Tetragonal Nb4MoCo3 from first principles

Nb4MoCo3 was built from Ti4MoCo3 (P4/mmm) by replacing Ti by Nb.

Method
The geometry is from PBEsol (VASP, 450 eV cutoff) under symmetry constraints. Values from the machine-learned potential PET-OMat-S follow a separate relaxation.

Computing times, on virtual CPUs of a shared Intel Xeon server
Method | k-points | One run
PBEsol (VASP) | 13×13×3 | not given
r2SCAN (VASP) | 13×13×3 | not given
PET-OMat-S | n/a | under 1 s on 1 CPU
PBEsol+DMFT (w2dynamics) | 14×14×4 | 19 min on 16 CPUs
One run is the wall time to compute the 8-atom cell from scratch, at fixed geometry with those k-points, plus any analysis of its bands, orbitals and charges, which differs between methods. DMFT's k-points and times are for primitive cells, which can have fewer atoms, and one run covers its bands and all the iterations of its loop.

The properties listed below are for a state with no moment on Co. The density of states is a broadened average over interpolated bands, and can be 20% or more from the value at the Fermi level itself.

Properties
Property | PBEsol | PET-OMat-S
Formation energy (eV/atom) | −0.052 | −0.034
Volume per atom (Å³) | 14.38 | 15.34
Bulk modulus (GPa) | n/a | 172
Density of states within 0.4 eV of E_F (states/eV per atom) | 1.14 | n/a

It has no band gap in PBEsol, and the states at the Fermi level are mainly Co d and Nb d. Dynamical mean-field theory (PBEsol+DMFT in w2dynamics; U = 7.3 eV and J = 0.88 eV on Co d; U = 3.2 eV and J = 0.53 eV on Mo d; U = 3 eV and J = 0.48 eV on Nb d) describes the paramagnet at 600 K. Such results depend on U and J. The paramagnet is a Fermi liquid. It has a mass enhancement of 1.5 and no large unscreened d moment.

Stability
At 0 K, PET-OMat-S finds no imaginary vibration in a supercell of 32 atoms.

Structure
Tetragonal, P4/mmm (No. 123), with a = 3.172 Å, c = 11.431 Å
Nb 2g (0, 0, 0.1355), 2g (0, 0, 0.3819)
Co 1d (1/2, 1/2, 1/2), 2h (1/2, 1/2, 0.2637)
Mo 1c (1/2, 1/2, 0)